Relaxed structures: Ti7V

Biaxial strain was applied to Ti7V in the (0001) plane. Positive strain is tensile. The atoms and the rest of the lattice relaxed, so that the only stress is the imposed one.

Ti7V (P-6m2), -1% biaxial strain in the (0001) plane, relaxed in PBEsol (GPAW):
{"group": "P-6m2", "cell": {"a": 2.845, "c": 18.376}, "sites": [["Ti", "1e", "2/3", "1/3", 0], ["Ti", "2h", "1/3", "2/3", 0.1266], ["Ti", "2h", "1/3", "2/3", 0.3814], ["Ti", "2i", "2/3", "1/3", 0.2535], ["V", "1f", "2/3", "1/3", 0.5]]}

Ti7V (P-6m2), +1% biaxial strain in the (0001) plane, relaxed in PBEsol (GPAW):
{"group": "P-6m2", "cell": {"a": 2.903, "c": 18.0}, "sites": [["Ti", "1e", "2/3", "1/3", 0], ["Ti", "2h", "1/3", "2/3", 0.1273], ["Ti", "2h", "1/3", "2/3", 0.3827], ["Ti", "2i", "2/3", "1/3", 0.2542], ["V", "1f", "2/3", "1/3", 0.5]]}

Ti7V (P-6m2), +2% biaxial strain in the (0001) plane, relaxed in PBEsol (GPAW):
{"group": "P-6m2", "cell": {"a": 2.932, "c": 17.796}, "sites": [["Ti", "1e", "2/3", "1/3", 0], ["Ti", "2h", "1/3", "2/3", 0.1277], ["Ti", "2h", "1/3", "2/3", 0.3834], ["Ti", "2i", "2/3", "1/3", 0.2549], ["V", "1f", "2/3", "1/3", 0.5]]}

Ti7V (P-6m2), +2% biaxial strain in the (0001) plane, other dimensions held, relaxed in PBEsol (GPAW):
{"group": "P-6m2", "cell": {"a": 2.932, "c": 18.197}, "sites": [["Ti", "1e", "2/3", "1/3", 0], ["Ti", "2h", "1/3", "2/3", 0.1274], ["Ti", "2h", "1/3", "2/3", 0.3831], ["Ti", "2i", "2/3", "1/3", 0.2542], ["V", "1f", "2/3", "1/3", 0.5]]}
